Relaxed structures: BaY2Ag3

Films of BaY2Ag3 with (110) faces were cut to different thicknesses. Each has the bulk's composition, and bare surfaces. Indices refer to the conventional cell of the ordered crystal (P4/mmm). The in-plane lattice was held at the bulk's, and all atoms relaxed.

BaY2Ag3 (P4/mmm), relaxed in PBEsol:
{"group": "P4/mmm", "cell": {"a": 3.704, "c": 11.164}, "sites": [["Ag", "1d", 0.5, 0.5, 0.5], ["Ag", "2h", 0.5, 0.5, 0.2106], ["Ba", "1a", 0, 0, 0], ["Y", "2g", 0, 0, 0.3445]]}

The (110) surface of BaY2Ag3 (P4/mmm), 5.2 Å film, relaxed in r2SCAN:
12
Lattice="11.3233 0 0 0 5.3135 0 0 0 15.619" pbc="T T F"
Ba 0 2.657 6.178
Y 3.919 2.657 6.575
Y 7.405 2.657 6.575
Ag 2.29 0 6.724
Ag 5.662 0 6.653
Ag 9.033 0 6.724
Ag 2.29 2.657 8.895
Ag 9.033 2.657 8.895
Y 3.919 0 9.044
Y 7.405 0 9.044
Ag 5.662 2.657 8.966
Ba 0 0 9.441

The (110) surface of BaY2Ag3 (P4/mmm), 5.2 Å film, relaxed in PBEsol:
12
Lattice="11.1638 0 0 0 5.2381 0 0 0 15.619" pbc="T T F"
Ba 0 2.619 6.201
Y 3.851 2.619 6.558
Y 7.313 2.619 6.558
Ag 5.582 0 6.71
Ag 2.247 0 6.76
Ag 8.917 0 6.76
Ag 2.247 2.619 8.859
Ag 5.582 2.619 8.909
Ag 8.917 2.619 8.859
Y 3.851 0 9.061
Y 7.313 0 9.061
Ba 0 0 9.418

The (110) surface of BaY2Ag3 (P4/mmm), 7.9 Å film, relaxed in r2SCAN:
18
Lattice="11.3233 0 0 0 5.3135 0 0 0 18.2381" pbc="T T F"
Ba 0 2.657 6.015
Ag 2.337 0 6.602
Ag 8.986 0 6.602
Y 3.897 2.657 6.583
Y 7.426 2.657 6.583
Ag 5.662 0 6.705
Ba 0 0 9.119
Y 3.883 0 9.119
Y 7.441 0 9.119
Ag 2.337 2.657 9.119
Ag 5.662 2.657 9.119
Ag 8.986 2.657 9.119
Ag 5.662 0 11.533
Ag 2.337 0 11.636
Ag 8.986 0 11.636
Y 3.897 2.657 11.655
Y 7.426 2.657 11.655
Ba 0 2.657 12.223

The (110) surface of BaY2Ag3 (P4/mmm), 7.9 Å film, relaxed in PBEsol:
18
Lattice="11.1638 0 0 0 5.2381 0 0 0 18.2381" pbc="T T F"
Ba 0 2.619 6.108
Ag 2.3 0 6.639
Ag 8.864 0 6.639
Y 3.836 2.619 6.598
Y 7.328 2.619 6.598
Ag 5.582 0 6.738
Ba 0 0 9.119
Y 3.822 0 9.119
Y 7.342 0 9.119
Ag 2.297 2.619 9.119
Ag 5.582 2.619 9.119
Ag 8.866 2.619 9.119
Ag 5.582 0 11.5
Ag 2.3 0 11.599
Ag 8.864 0 11.599
Y 3.836 2.619 11.641
Y 7.328 2.619 11.641
Ba 0 2.619 12.13

The (110) surface of BaY2Ag3 (P4/mmm), 10.5 Å film, relaxed in r2SCAN:
24
Lattice="11.3233 0 0 0 5.3135 0 0 0 20.8571" pbc="T T F"
Ba 0 2.657 5.945
Ag 2.391 0 6.588
Ag 8.933 0 6.588
Y 3.903 2.657 6.566
Y 7.42 2.657 6.566
Ag 5.662 0 6.751
Ba 0 0 9.012
Ag 2.322 2.657 9.028
Ag 5.662 2.657 9.026
Ag 9.001 2.657 9.028
Y 3.869 0 9.161
Y 7.454 0 9.161
Y 3.869 2.657 11.696
Y 7.454 2.657 11.696
Ag 2.322 0 11.829
Ag 5.662 0 11.831
Ag 9.001 0 11.829
Ba 0 2.657 11.845
Ag 5.662 2.657 14.106
Y 3.903 0 14.292
Y 7.42 0 14.292
Ag 2.391 2.657 14.269
Ag 8.933 2.657 14.269
Ba 0 0 14.912

The (110) surface of BaY2Ag3 (P4/mmm), 10.5 Å film, relaxed in PBEsol:
24
Lattice="11.1638 0 0 0 5.2381 0 0 0 20.8571" pbc="T T F"
Ba 0 2.619 6.07
Y 3.846 2.619 6.573
Y 7.318 2.619 6.573
Ag 2.34 0 6.677
Ag 8.824 0 6.677
Ag 5.582 0 6.808
Ag 2.284 2.619 9.002
Ag 5.582 2.619 9.005
Ag 8.88 2.619 9.002
Ba 0 0 9.084
Y 3.812 0 9.191
Y 7.352 0 9.191
Y 3.812 2.619 11.666
Y 7.352 2.619 11.666
Ba 0 2.619 11.773
Ag 2.284 0 11.855
Ag 5.582 0 11.852
Ag 8.88 0 11.855
Ag 5.582 2.619 14.049
Ag 2.34 2.619 14.18
Ag 8.824 2.619 14.18
Y 3.846 0 14.284
Y 7.318 0 14.284
Ba 0 0 14.787
